Relaxed structures: Pd3Pb2S2

One point defect at a time was put into Pd3Pb2S2: Pd vacancy; Pb vacancy (8-fold site); Pd-on-Pb antisite (6-fold site). The perfect cell has 28 atoms. Its lattice was held, and the atoms relaxed.

A neutral Pd vacancy in Pd3Pb2S2 (R-3m), 28-atom cell, relaxed in PBEsol (VASP):
{"group": "C2/m", "cell": {"a": 11.487, "b": 11.879, "c": 8.262, "beta": 92.76}, "sites": [["Pb", "4g", 0, 0.2468, 0], ["Pb", "4h", 0, 0.2488, 0.5], ["Pb", "4i", 0.2248, 0.5, 0.0223], ["Pb", "4i", 0.2356, 0.5, 0.4987], ["Pd", "2a", 0, 0, 0], ["Pd", "4f", 0.25, 0.25, 0.5], ["Pd", "8j", 0.1158, 0.376, 0.7604], ["Pd", "8j", 0.1263, 0.1246, 0.7491], ["S", "4i", 0.0298, 0, 0.2787], ["S", "4i", 0.0416, 0.5, 0.2579], ["S", "8j", 0.2226, 0.244, 0.2195]]}

A neutral Pb vacancy (8-fold site) in Pd3Pb2S2 (R-3m), 28-atom cell, relaxed in PBEsol (VASP):
{"group": "R-3m", "cell": {"a": 11.879, "c": 13.822}, "sites": [["Pb", "3a", 0, 0, 0], ["Pb", "9d", 0, 0.5, 0.5], ["Pb", "9e", 0, 0.5, 0], ["Pd", "18g", 0, 0.2493, 0.5], ["Pd", "18h", 0.0837, 0.1674, 0.1643], ["S", "6c", 0, 0, 0.2788], ["S", "18h", 0.0041, 0.5021, 0.2812]]}

A neutral Pd-on-Pb antisite (6-fold site) in Pd3Pb2S2 (R-3m), 28-atom cell, relaxed in PBEsol (VASP):
{"group": "R-3m", "cell": {"a": 11.879, "c": 13.822}, "sites": [["Pb", "3b", 0, 0, 0.5], ["Pb", "9d", 0, 0.5, 0.5], ["Pb", "9e", 0, 0.5, 0], ["Pd", "3a", 0, 0, 0], ["Pd", "18g", 0, 0.2489, 0.5], ["Pd", "18h", 0.084, 0.168, 0.1614], ["S", "6c", 0, 0, 0.2733], ["S", "18h", 0.001, 0.5005, 0.2828]]}
